LiNaGa2S4 (I-4)

This crystal was derived from LiAgAl2S4 (I-4) by replacing Ag by Na, then replacing Al by Ga.

Method
We optimised the atoms and lattice with plane-wave HSE06 in our DFT code, keeping the symmetry. We then ran G0W0@r2SCAN (VASP) on the result. For comparison we relaxed it with r2SCAN (our DFT code).

Computing times, on virtual CPUs of a shared AMD EPYC server
Method | k-points | One run
HSE06 (our DFT code) | 6×6×6 | 80 s on 4 CPUs
r2SCAN (our DFT code) | 6×6×6 | 61 s on 1 CPU
revTPSS (VASP) | 6×6×6 | not given
TM (VASP) | 6×6×6 | not given
PBE0 (our DFT code) | 3×3×3 | 50 s on 1 CPU
G0W0@r2SCAN (VASP) | 4×4×4 | not given
evGW@r2SCAN (VASP) | 3×3×3 | not given
G0W0+BSE (VASP) | 5×5×5 | not given
One run is the wall time to compute the 8-atom cell from scratch, at fixed geometry with those k-points, plus any analysis of its bands, orbitals and charges, which differs between methods. Semilocal runs correct the energies, forces and stresses of PBE0 (our DFT code) for a coarse k-mesh, and a single run's time leaves them out. The time of a method with +BSE in its name includes its semilocal bands and screening, but not the run whose gap it borrows.

The G0W0@r2SCAN gap is rough, as its basis and k-mesh aren't fully converged. The formation energy's elemental references include the S8 molecule.

Structure
data_LiNaGa2S4
_symmetry_space_group_name_H-M 'I-4'
_symmetry_Int_Tables_number 82
_cell_length_a 5.94
_cell_length_b 5.94
_cell_length_c 9.879
_cell_angle_alpha 90
_cell_angle_beta 90
_cell_angle_gamma 90
loop_
_atom_site_label
_atom_site_fract_x
_atom_site_fract_y
_atom_site_fract_z
Li1 0 0 0
Ga1 0 0 0.5
Ga2 0 0.5 0.25
S1 0.2052 0.2629 0.383
Na1 0.5 0 0.25

Na has 4 S at 2.69 Å; Li has 4 S at 2.53 Å; Ga has 4 S at 2.28 to 2.29 Å.

Stability
At 0 K, HSE06 finds no imaginary vibration at the zone centre.

Properties
Property | Method and value
Band gap (eV) | HSE06 gives 4.01, G0W0@r2SCAN gives 4.68, r2SCAN gives 3.46
Formation energy (eV/atom) | HSE06 gives −1.106, r2SCAN gives −1.163
Volume per atom (Å³) | HSE06 gives 21.79, r2SCAN gives 21.64
Harmonic-mean electron mass (m_e) | r2SCAN gives 0.348
Harmonic-mean hole mass (m_e) | r2SCAN gives 0.72

In HSE06 the gap is direct. evGW@r2SCAN tends to overestimate gaps. The self-consistent evGW@r2SCAN in the program VASP gives a band gap of 5.24 eV. Excitons were added by the Bethe-Salpeter equation (G0W0+BSE, in VASP), on PBEsol bands moved rigidly to the gap of G0W0@r2SCAN. The equation's k-mesh and limited bands can put its refractive index 5% off, or 10% near the absorption edge. Too narrow a borrowed gap puts the excitons too low by as much, and an index too high. In G0W0+BSE, the mean refractive index at 589 nm is 2.28.